Relaxed structures: SbNSe

Biaxial strain was applied to SbNSe in the (001) plane. Positive strain is tensile. Indices refer to the conventional cell of the ordered crystal (P21/c). The atoms and the rest of the lattice relaxed, so that the only stress is the imposed one.

SbNSe (P21/c), relaxed in rev-vdW-DF2 (VASP):
{"group": "P2_1/c", "cell": {"a": 8.717, "b": 4.703, "c": 9.18, "beta": 98.83}, "sites": [["N", "4e", 0.4889, 0.6129, 0.9837], ["Sb", "4e", 0.0963, 0.6894, 0.4208], ["Se", "4e", 0.1738, 0.1935, 0.7258]]}

SbNSe (P21/c), -1% biaxial strain in the (001) plane, relaxed in rev-vdW-DF2 (VASP):
{"group": "P2_1/c", "cell": {"a": 8.614, "b": 4.665, "c": 9.225, "beta": 98.32}, "sites": [["N", "4e", 0.4878, 0.6105, 0.9787], ["Sb", "4e", 0.0969, 0.6908, 0.4196], ["Se", "4e", 0.1761, 0.1947, 0.7245]]}

SbNSe (P21/c), +1% biaxial strain in the (001) plane, relaxed in rev-vdW-DF2 (VASP):
{"group": "P2_1/c", "cell": {"a": 8.788, "b": 4.759, "c": 9.126, "beta": 99.05}, "sites": [["N", "4e", 0.4891, 0.6115, 0.9832], ["Sb", "4e", 0.0958, 0.6872, 0.4214], ["Se", "4e", 0.172, 0.1923, 0.7265]]}

SbNSe (P21/c), +2% biaxial strain in the (001) plane, relaxed in rev-vdW-DF2 (VASP):
{"group": "P2_1/c", "cell": {"a": 8.875, "b": 4.806, "c": 9.08, "beta": 99.08}, "sites": [["N", "4e", 0.4875, 0.6068, 0.9778], ["Sb", "4e", 0.095, 0.6856, 0.4217], ["Se", "4e", 0.1699, 0.1913, 0.7265]]}

SbNSe (P21/c), +2% biaxial strain in the (001) plane, other dimensions held, relaxed in rev-vdW-DF2 (VASP):
{"group": "P2_1/c", "cell": {"a": 8.876, "b": 4.806, "c": 9.178, "beta": 99.07}, "sites": [["N", "4e", 0.4882, 0.6083, 0.9801], ["Sb", "4e", 0.0943, 0.6847, 0.4206], ["Se", "4e", 0.17, 0.1902, 0.7267]]}
